Relaxed structures: Ge

Films of Ge with (10-10) faces were cut to different thicknesses. Hydrogen caps every broken bond. The in-plane lattice was held at the bulk's, and all atoms relaxed.

The (10-10) surface of Ge (R-3), 3.6 Å film, hydrogen-capped, relaxed in PBE:
22
Lattice="5.9711 0 0 0 10.0144 0 0 0 18.7966" pbc="T T F"
H 4.621 5.808 6.005
H 2.218 6.371 6.503
Ge 3.631 6.234 7.111
H 4.616 9.461 7.376
H 1.168 1.092 7.623
H 4.291 1.988 7.557
Ge 4.296 8.261 8.304
H 1.033 4.66 8.621
Ge 3.772 2.352 8.977
Ge 3.836 4.778 9.042
Ge 1.635 1.125 9.106
Ge 2.346 8.889 9.691
Ge 0.144 5.236 9.754
Ge 0.209 7.663 9.819
H 2.948 5.354 10.176
Ge 5.656 1.753 10.492
H 5.661 8.027 11.239
H 2.813 8.922 11.173
H 5.336 0.553 11.421
Ge 0.35 3.78 11.686
H 1.763 3.643 12.294
H 5.331 4.206 12.792

The (10-10) surface of Ge (R-3), 6.5 Å film, hydrogen-capped, relaxed in PBE:
30
Lattice="5.9711 0 0 0 10.0144 0 0 0 21.6875" pbc="T T F"
H 4.307 5.734 6.378
H 2.011 6.573 6.976
H 1.247 0.902 7.288
H 4.091 2.586 7.51
Ge 3.451 6.37 7.501
H 4.739 9.52 7.505
H 0.824 4.32 8.303
Ge 4.474 8.354 8.502
Ge 1.539 1.055 8.807
Ge 3.545 2.526 8.975
Ge 3.719 4.964 9.5
Ge 0.248 5.024 9.57
Ge 0.502 7.483 9.726
Ge 2.484 9.061 9.868
Ge 5.514 1.553 10.196
Ge 0.457 3.454 11.492
Ge 3.487 5.961 11.819
Ge 5.469 7.539 11.961
Ge 5.724 9.997 12.118
Ge 2.252 0.044 12.187
Ge 2.427 2.481 12.712
Ge 4.432 3.952 12.881
Ge 1.497 6.668 13.186
H 5.147 0.687 13.384
H 1.88 2.421 14.177
H 1.232 5.502 14.182
Ge 2.52 8.651 14.186
H 4.724 4.106 14.4
H 3.96 8.449 14.712
H 1.664 9.287 15.309

The (10-10) surface of Ge (R-3), 9.4 Å film, hydrogen-capped, relaxed in PBE:
38
Lattice="5.9711 0 0 0 10.0144 0 0 0 24.5784" pbc="T T F"
H 4.353 5.832 6.251
H 2.04 6.589 6.886
H 1.146 0.928 7.418
Ge 3.484 6.389 7.405
H 4.116 2.384 7.542
H 4.709 9.562 7.535
H 0.902 4.404 8.266
Ge 4.443 8.364 8.491
Ge 1.5 1.056 8.929
Ge 3.546 2.476 9
Ge 3.75 4.926 9.364
Ge 0.263 5.057 9.529
Ge 0.462 7.518 9.755
Ge 2.469 9.024 9.899
Ge 5.488 1.597 10.355
Ge 0.557 3.541 11.492
Ge 3.441 5.93 11.656
Ge 5.393 7.552 11.988
Ge 2.273 9.972 12.246
Ge 5.689 0.042 12.332
Ge 2.569 2.462 12.591
Ge 4.521 4.085 12.923
Ge 1.433 6.473 13.086
Ge 2.473 8.417 14.224
Ge 5.493 0.991 14.679
Ge 1.529 2.497 14.824
Ge 1.728 4.957 15.049
Ge 4.211 5.088 15.215
Ge 4.415 7.538 15.578
Ge 0.49 8.958 15.65
Ge 3.519 1.65 16.087
H 1.088 5.61 16.313
H 3.252 0.452 17.044
H 3.846 7.63 17.036
Ge 4.478 3.626 17.174
H 0.844 9.086 17.161
H 5.922 3.426 17.692
H 3.608 4.182 18.328
